Relaxed structures from a DFT study of 3C-SiC (F-43m) with Sn on 3.12% of the C sites (1.5×10²¹ cm⁻³); periodic array of neutral dopants, at the undoped r2SCAN lattice

They can include metastable forms, forms that only their symmetry keeps from distorting, and reference structures, such as a clean host or a free molecule. Many lattices were held, and may come from another functional.

A doped cell (31 C, 32 Si and 1 Sn atoms), relaxed in r2SCAN on the undoped crystal's lattice:
64
Lattice="8.7134 0 0 0 8.7134 0 0 0 8.7134" pbc="T T T"
Si 4.371 0.003 0.006
Si 2.186 2.187 0.006
Si 6.503 2.211 0.002
Si 4.394 4.32 0.003
Si 8.712 4.343 0.006
Si 6.528 6.528 0.006
Si 8.495 0.219 0.223
Si 2.403 6.311 0.224
C 5.448 1.094 1.098
C 3.278 3.264 1.098
C 7.62 3.266 1.098
C 5.451 5.437 1.098
C 1.095 1.159 1.163
C 1.089 5.371 1.164
C 3.343 7.625 1.163
C 7.555 7.619 1.163
Si 2.186 0.003 2.191
Si 0.002 2.211 2.215
Si 4.362 2.178 2.182
Si 2.183 4.32 2.215
Si 6.537 4.353 2.181
Si 4.394 6.532 2.214
Si 8.712 6.528 2.191
Si 6.504 8.712 2.215
C 3.279 1.094 3.268
C 7.62 1.094 3.271
C 1.092 3.265 3.269
C 5.449 3.265 3.269
C 3.278 5.437 3.271
C 7.62 5.436 3.268
C 1.092 7.622 3.269
C 5.449 7.622 3.269
Si 8.712 0.002 4.348
Si 2.183 2.211 4.324
Si 0.002 4.319 4.324
Si 2.186 6.528 4.348
Si 6.503 6.532 4.323
Si 4.395 8.712 4.324
Si 6.536 2.178 4.357
Si 4.361 4.353 4.356
C 5.451 1.094 5.441
C 1.09 1.159 5.375
C 3.278 3.267 5.44
C 7.621 3.263 5.441
C 1.095 5.372 5.375
C 5.448 5.436 5.44
C 3.343 7.62 5.375
C 7.555 7.625 5.375
Si 2.403 0.22 6.315
Si 8.495 6.311 6.315
Si 6.528 0.002 6.532
Si 4.395 2.21 6.536
Si 8.712 2.186 6.533
Si 2.186 4.344 6.532
Si 6.504 4.319 6.536
Si 4.371 6.528 6.532
C 3.343 1.159 7.628
C 7.555 1.159 7.624
C 1.092 3.265 7.626
C 5.448 3.266 7.626
C 3.343 5.372 7.623
C 7.555 5.371 7.628
Sn 1.092 7.622 7.626
C 5.449 7.622 7.625
